Crystal record: BaPd2In5 (Immm)

BaPd2In5 was derived from BaPd2Al5 (Immm) by replacing Al by In.

r2SCAN: meta-GGA DFT (VASP), gave the structure
PBEsol: plane-wave DFT (VASP), relaxed for itself
PET-OMat-S: machine-learned potential, relaxed for itself

Computing times, on virtual CPUs of a shared Intel Xeon server
Method | k-points | One run
r2SCAN (VASP) | 10×10×10 | not given
r2SCAN (GPAW) | 10×10×10 | 22 min on 8 CPUs
PBEsol (VASP) | 10×10×10 | not given
mBEEF (VASP) | 10×10×10 | not given
PET-OMat-S | n/a | under 1 s on 1 CPU
One run is the wall time to compute the 8-atom cell from scratch, at fixed geometry with those k-points, plus any analysis of its bands, orbitals and charges, which differs between methods.

The density of states is a broadened average over interpolated bands, and can be 20% or more from the value at the Fermi level itself.

{"space_group": "Immm (No. 71)", "abc_angstrom": [4.483, 7.979, 10.976], "angles": [90, 90, 90], "sites": [["In", "2d", 0, 0.5, 0], ["In", "8l", 0, 0.1931, 0.3445], ["Pd", "4j", 0, 0.5, 0.2381], ["Ba", "2a", 0, 0, 0]]}

Property | r2SCAN | PBEsol | PET-OMat-S
Formation energy (eV/atom) | −0.592 | −0.521 | −0.495
Volume per atom (Å³) | 24.54 | 23.76 | 25.24
Bulk modulus (GPa) | n/a | n/a | 54
Density of states at E_F (states/eV per atom) | 0.32 | 0.34 | n/a

It has no band gap in r2SCAN, and the states at the Fermi level are mainly In p and Pd d.

At 0 K, PET-OMat-S finds no imaginary vibration in a supercell of 64 atoms.